Monoclinic Na2GaI3 from first principles

This crystal was derived from Na2GaI3 (Immm) by rearranging the Na and Ga atoms into a pattern of space group C2/c.

We optimised the atoms and lattice with plane-wave HSE06 in VASP, keeping the symmetry. We then ran SCAN (VASP) on the result. For comparison we relaxed it with r2SCAN (VASP) and the machine-learned potential MACE-MPA-0.

Computing times, on virtual CPUs of a shared Intel Xeon server
Method | k-points | One run
HSE06 (VASP) | 2×2×2 | 3.9 min on 6 CPUs
r2SCAN (VASP) | 4×3×4 | 3.8 min on 4 CPUs
SCAN (VASP) | 4×3×4 | 9 min on 2 CPUs
mTASK (VASP) | 4×3×4 | 24 min on 2 CPUs
M05-2X (VASP) | 2×2×2 | 4.3 min on 6 CPUs
MACE-MPA-0 | n/a | under 1 s on 1 CPU
One run is the wall time to compute the 12-atom cell from scratch, at fixed geometry with those k-points, plus any analysis of its bands, orbitals and charges, which differs between methods. Semilocal runs correct the energies, forces and stresses of HSE06 (VASP) for a coarse k-mesh, and a single run's time leaves them out.

Spin-orbit coupling is left out of the properties listed below, though the crystal holds I. The formation energy's elemental references include the I2 molecule. The HSE06 k-mesh is coarse, which can put its gap about 0.05 eV off.

Band gap (eV): HSE06 gives 3.37, r2SCAN gives 2.95, SCAN gives 3.02
Formation energy (eV/atom): HSE06 gives −1.114, r2SCAN gives −1.203, MACE-MPA-0 gives −1.094
Volume per atom (Å³): HSE06 gives 35.17, r2SCAN gives 34.47, MACE-MPA-0 gives 35.93
Bulk modulus (GPa): MACE-MPA-0 gives 16
Harmonic-mean hole mass (m_e): r2SCAN gives 0.64

In HSE06 the gap is nearly direct in this ordered cell; the valence edge is mainly I p and Ga s. M05-2X typically makes a semiconductor's gap 2.1 eV too wide. The hybrid M05-2X in the program VASP disagrees on the band gap, giving 5.50 eV.

At 0 K, MACE-MPA-0 finds no imaginary vibration at the zone centre.

{"space_group": "C2/c (No. 15)", "abc_angstrom": [8.035, 13.9, 8.016], "angles": [90, 109.5, 90], "sites": [["Na", "4e", 0, 0.2525, 0.25], ["Na", "4e", 0, 0.0824, 0.75], ["Ga", "4e", 0, 0.5841, 0.25], ["I", "8f", 0.2418, 0.0865, 0.4996], ["I", "4c", 0.25, 0.25, 0]]}

Na has 6 I at 3.23 to 3.28 Å; Ga has 6 I at 3.27 to 3.34 Å.